Relaxed structures: HfZr2TiO8

In HfZr2TiO8, one Ti atom in 4 was replaced by V, Fe or Sb. All runs used one cell of 48 atoms, in which the atoms and the lattice relaxed.

HfZr2TiO8 (I-4), relaxed in r2SCAN (VASP):
{"group": "I-4", "cell": {"a": 5.028, "c": 10.436}, "sites": [["Hf", "2a", 0, 0, 0], ["O", "8g", 0.2067, 0.7115, 0.9073], ["O", "8g", 0.2223, 0.2761, 0.3423], ["Ti", "2c", 0, 0.5, 0.25], ["Zr", "2b", 0, 0, 0.5], ["Zr", "2d", 0, 0.5, 0.75]]}

V substituting for Ti in HfZr2TiO8 (I-4), 1 in 4, spin-polarized, relaxed in r2SCAN (VASP):
{"group": "I-4", "cell": {"a": 7.106, "c": 20.895}, "sites": [["Hf", "8g", 0.2495, 0.7498, 0.1249], ["O", "8g", 0.0005, 0.7767, 0.4539], ["O", "8g", 0.0007, 0.7765, 0.9541], ["O", "8g", 0.001, 0.2777, 0.2036], ["O", "8g", 0.0014, 0.2791, 0.7054], ["O", "8g", 0.0021, 0.709, 0.0786], ["O", "8g", 0.0024, 0.7092, 0.579], ["O", "8g", 0.0025, 0.2068, 0.8295], ["O", "8g", 0.0026, 0.2069, 0.3285], ["Ti", "2a", 0, 0, 0], ["Ti", "2b", 0, 0, 0.5], ["Ti", "2c", 0, 0.5, 0.25], ["V", "2d", 0, 0.5, 0.75], ["Zr", "4e", 0, 0, 0.2492], ["Zr", "4f", 0, 0.5, 0.5001], ["Zr", "8g", 0.2499, 0.7499, 0.8749]]}

V substituting for Ti in HfZr2TiO8 (I-4), 1 in 4, spin-polarized, relaxed in PBEsol (VASP):
{"group": "I-4", "cell": {"a": 7.081, "c": 20.745}, "sites": [["Hf", "8g", 0.2495, 0.7499, 0.125], ["O", "8g", 0.0004, 0.2234, 0.9534], ["O", "8g", 0.0005, 0.2232, 0.4533], ["O", "8g", 0.0008, 0.7206, 0.7047], ["O", "8g", 0.0011, 0.7221, 0.2029], ["O", "8g", 0.0014, 0.2072, 0.8288], ["O", "8g", 0.0015, 0.2071, 0.3279], ["O", "8g", 0.0015, 0.7096, 0.0779], ["O", "8g", 0.0018, 0.7098, 0.5783], ["Ti", "2a", 0, 0, 0], ["Ti", "2b", 0, 0, 0.5], ["Ti", "2c", 0, 0.5, 0.25], ["V", "2d", 0, 0.5, 0.75], ["Zr", "4e", 0, 0, 0.2493], ["Zr", "4f", 0, 0.5, 0.5002], ["Zr", "8g", 0.25, 0.25, 0.1249]]}

Fe substituting for Ti in HfZr2TiO8 (I-4), 1 in 4, relaxed in r2SCAN (VASP):
{"group": "I-4", "cell": {"a": 7.098, "c": 20.881}, "sites": [["Fe", "2d", 0, 0.5, 0.75], ["Hf", "8g", 0.2496, 0.7502, 0.1252], ["O", "8g", 0, 0.2795, 0.2032], ["O", "8g", 0.0001, 0.7126, 0.7053], ["O", "8g", 0.0005, 0.7767, 0.4538], ["O", "8g", 0.0007, 0.7763, 0.9541], ["O", "8g", 0.0019, 0.2007, 0.8302], ["O", "8g", 0.0022, 0.7089, 0.0786], ["O", "8g", 0.0023, 0.202, 0.328], ["O", "8g", 0.0024, 0.7097, 0.5791], ["Ti", "2a", 0, 0, 0], ["Ti", "2b", 0, 0, 0.5], ["Ti", "2c", 0, 0.5, 0.25], ["Zr", "4e", 0, 0, 0.2481], ["Zr", "4f", 0, 0.5, 0.5], ["Zr", "8g", 0.2497, 0.75, 0.8749]]}

Fe substituting for Ti in HfZr2TiO8 (I-4), 1 in 4, relaxed in PBEsol (VASP):
{"group": "I-4", "cell": {"a": 7.075, "c": 20.735}, "sites": [["Fe", "2d", 0, 0.5, 0.75], ["Hf", "8g", 0.2495, 0.7501, 0.1252], ["O", "8g", 0.0004, 0.2237, 0.9534], ["O", "8g", 0.0006, 0.2233, 0.4532], ["O", "8g", 0.0012, 0.2011, 0.8297], ["O", "8g", 0.0012, 0.7129, 0.7047], ["O", "8g", 0.0013, 0.7202, 0.2025], ["O", "8g", 0.0015, 0.7094, 0.0779], ["O", "8g", 0.0015, 0.2019, 0.3275], ["O", "8g", 0.0018, 0.7101, 0.5784], ["Ti", "2a", 0, 0, 0], ["Ti", "2b", 0, 0, 0.5], ["Ti", "2c", 0, 0.5, 0.25], ["Zr", "4e", 0, 0, 0.2482], ["Zr", "4f", 0, 0.5, 0.5001], ["Zr", "8g", 0.2497, 0.75, 0.875]]}

Sb substituting for Ti in HfZr2TiO8 (I-4), 1 in 4, spin-polarized, relaxed in r2SCAN (VASP):
{"group": "I-4", "cell": {"a": 7.142, "c": 20.921}, "sites": [["Hf", "8g", 0.2484, 0.7509, 0.6238], ["O", "8g", 0, 0.778, 0.4536], ["O", "8g", 0.0005, 0.2222, 0.9539], ["O", "8g", 0.0009, 0.2598, 0.6995], ["O", "8g", 0.0014, 0.7085, 0.5774], ["O", "8g", 0.0025, 0.7083, 0.0785], ["O", "8g", 0.0029, 0.2199, 0.3293], ["O", "8g", 0.0031, 0.2733, 0.2047], ["O", "8g", 0.0032, 0.217, 0.8282], ["Sb", "2d", 0, 0.5, 0.75], ["Ti", "2a", 0, 0, 0], ["Ti", "2b", 0, 0, 0.5], ["Ti", "2c", 0, 0.5, 0.25], ["Zr", "4e", 0, 0, 0.2503], ["Zr", "4f", 0, 0.5, 0.0001], ["Zr", "8g", 0.2482, 0.7494, 0.3755]]}
